Relaxed structures: CoAg2Cu

Hydrostatic pressure was applied to CoAg2Cu. The atoms and the lattice relaxed at each pressure.

CoAg2Cu (Pmm2), at 3 GPa, spin-polarized, relaxed in PBEsol (VASP):
{"group": "Pmm2", "cell": {"a": 2.645, "b": 4.408, "c": 4.69}, "sites": [["Ag", "1a", 0, 0, 0.3512], ["Ag", "1d", 0.5, 0.5, 0.1474], ["Co", "1c", 0.5, 0, 0.833], ["Cu", "1b", 0, 0.5, 0.6683]]}

CoAg2Cu (Pmm2), at 6 GPa, spin-polarized, relaxed in PBEsol (VASP):
{"group": "Pmm2", "cell": {"a": 2.631, "b": 4.383, "c": 4.659}, "sites": [["Ag", "1a", 0, 0, 0.3511], ["Ag", "1d", 0.5, 0.5, 0.1477], ["Co", "1c", 0.5, 0, 0.8332], ["Cu", "1b", 0, 0.5, 0.668]]}

CoAg2Cu (Pmm2), at 9 GPa, spin-polarized, relaxed in PBEsol (VASP):
{"group": "Pmm2", "cell": {"a": 2.618, "b": 4.36, "c": 4.63}, "sites": [["Ag", "1a", 0, 0, 0.351], ["Ag", "1d", 0.5, 0.5, 0.1478], ["Co", "1c", 0.5, 0, 0.8333], ["Cu", "1b", 0, 0.5, 0.6678]]}

CoAg2Cu (Pmm2), at 12 GPa, spin-polarized, relaxed in PBEsol (VASP):
{"group": "Pmm2", "cell": {"a": 2.606, "b": 4.338, "c": 4.605}, "sites": [["Ag", "1a", 0, 0, 0.3509], ["Ag", "1d", 0.5, 0.5, 0.148], ["Co", "1c", 0.5, 0, 0.8334], ["Cu", "1b", 0, 0.5, 0.6676]]}
